Relaxed structures: NbMoSe4

Sheets with different numbers of (100) layers were taken from layered NbMoSe4, stacked as in the bulk. Indices refer to the conventional cell of the ordered crystal (C2/m). On the hexagonal axes of the simpler crystal in which Nb and Mo aren't told apart, (100) is of the type {0001}. Each sheet stands free in vacuum, and its atoms and in-plane lattice relaxed.

NbMoSe4 (C2/m), relaxed in rVV10:
{"group": "C2/m", "cell": {"a": 26.554, "b": 3.434, "c": 5.952, "beta": 102.82}, "sites": [["Mo", "4i", 0.1251, 0.5, 0.9636], ["Nb", "4i", 0.1251, 0, 0.4533], ["Se", "4i", 0.059, 0.5, 0.2232], ["Se", "4i", 0.061, 0, 0.7323], ["Se", "4i", 0.1893, 0, 0.8596], ["Se", "4i", 0.1912, 0.5, 0.354]]}

A sheet of NbMoSe4 (C2/m), 1 layer, relaxed in r2SCAN+D3(BJ):
6
Lattice="5.8783 0 0 0 3.3938 0 0 0 16.4136" pbc="T T F"
Se 4.909 1.697 6.526
Se 1.924 0 6.581
Nb 3.952 0 8.207
Mo 0.932 1.697 8.207
Se 1.924 0 9.833
Se 4.909 1.697 9.889

A sheet of NbMoSe4 (C2/m), 1 layer, relaxed in rVV10:
6
Lattice="5.9532 0 0 0 3.4373 0 0 0 16.4136" pbc="T T F"
Se 1.95 0 6.545
Se 4.971 1.719 6.499
Nb 3.994 0 8.207
Mo 0.952 1.719 8.207
Se 1.95 0 9.87
Se 4.971 1.719 9.916

A sheet of NbMoSe4 (C2/m), 2 layers, relaxed in r2SCAN+D3(BJ):
12
Lattice="5.8692 0 0 0 3.3904 0 0 0 22.8806" pbc="T T F"
Se 4.919 1.695 6.547
Se 1.936 0 6.607
Nb 3.962 0 8.234
Mo 0.946 1.695 8.239
Se 1.938 0 9.859
Se 4.916 1.695 9.911
Se 3.863 0 12.969
Se 0.972 1.695 13.021
Mo 1.964 0 14.642
Nb 4.817 1.695 14.647
Se 3.86 0 16.333
Se 0.974 1.695 16.274

A sheet of NbMoSe4 (C2/m), 2 layers, relaxed in rVV10:
12
Lattice="5.9486 0 0 0 3.4354 0 0 0 22.8806" pbc="T T F"
Se 1.956 0 6.538
Se 4.979 1.718 6.485
Nb 4.002 0 8.2
Mo 0.958 1.718 8.206
Se 1.959 0 9.863
Se 4.975 1.718 9.908
Se 3.923 0 12.973
Se 0.99 1.718 13.018
Mo 1.991 0 14.675
Nb 4.895 1.718 14.681
Se 0.993 1.718 16.343
Se 3.919 0 16.396

A sheet of NbMoSe4 (C2/m), 3 layers, relaxed in r2SCAN+D3(BJ):
18
Lattice="5.8681 0 0 0 3.3882 0 0 0 29.352" pbc="T T F"
Se 1.927 0 6.633
Se 4.91 1.694 6.572
Nb 3.954 0 8.261
Mo 0.937 1.694 8.266
Se 1.93 0 9.886
Se 4.906 1.694 9.939
Se 3.864 0 12.994
Se 0.977 1.694 13.043
Mo 1.962 0 14.669
Nb 4.825 1.694 14.67
Se 3.864 0 16.349
Se 0.976 1.694 16.295
Se 1.943 0 19.416
Se 4.839 1.694 19.472
Mo 3.843 0 21.09
Nb 0.991 1.694 21.096
Se 4.833 1.694 22.724
Se 1.948 0 22.784

A sheet of NbMoSe4 (C2/m), 3 layers, relaxed in rVV10:
18
Lattice="5.9491 0 0 0 3.4344 0 0 0 29.352" pbc="T T F"
Se 1.954 0 6.531
Se 4.976 1.717 6.475
Nb 4.001 0 8.193
Mo 0.954 1.717 8.2
Se 1.957 0 9.855
Se 4.971 1.717 9.902
Se 3.92 0 12.965
Se 0.991 1.717 13.007
Mo 1.983 0 14.671
Nb 4.901 1.717 14.671
Se 0.989 1.717 16.335
Se 3.92 0 16.381
Se 1.969 0 19.454
Se 4.906 1.717 19.499
Mo 3.905 0 21.155
Nb 0.995 1.717 21.163
Se 4.9 1.717 22.826
Se 1.975 0 22.878
